Crystal record: HfMoZrTiO8 (P2)

HfMoZrTiO8 was derived from HfTiO4 (I-4m2; itself made from TiO2 by substitution) by replacing 50% of the Ti by Zr in an ordered pattern, then replacing 50% of the Hf by Mo in an ordered pattern.

Method
Structure relaxed by PBEsol in the program VASP. Relaxed separately: the machine-learned potential PET-OMat-S.

Computing times, on virtual CPUs of a shared server
Method | k-points | One run
PBEsol (VASP) | 5×6×6 | 2.8 min on 8 CPUs
PET-OMat-S | n/a | under 1 s on 1 CPU
One run is the wall time to compute the 12-atom cell from scratch, at fixed geometry with those k-points, plus any analysis of its bands, orbitals and charges, which differs between methods.

PBEsol often misses the gap of magnetic compounds like this one. The density of states is a broadened average over interpolated bands, and can be 20% or more from the value at the Fermi level itself. The spins were started parallel, and another order may lie lower.

Structure
The crystal is monoclinic, P2 (No. 3), with a = 5.556 Å, b = 5.560 Å, c = 5.752 Å, β = 118.8°. Its sites are O 2e (0.792, 0.737, 0.096), 2e (0.299, 0.255, 0.085), 2e (0.207, 0.000, 0.420), 2e (0.297, 0.509, 0.595); Zr 1a (0, 0.997, 0); Ti 1c (1/2, 0.498, 0); Mo 1b (0, 0.746, 1/2); Hf 1d (1/2, 0.256, 1/2).

Properties
Property | PBEsol | PET-OMat-S
Formation energy (eV/atom) | −2.968 | n/a
Spin moment per atom (μB) | 0.16 | n/a
Volume per atom (Å³) | 12.97 | 13.49
Bulk modulus (GPa) | n/a | 169
Density of states within 0.4 eV of E_F (states/eV per atom) | 0.32 | n/a

It has no band gap in PBEsol, and the states at the Fermi level are mainly Mo d.

Stability
At 0 K, PET-OMat-S finds no imaginary vibration at the zone centre. Its PBEsol energy of mixing from Hf2ZrTiO8 and Mo2ZrTiO8 in the C222 structure is +28 meV/atom.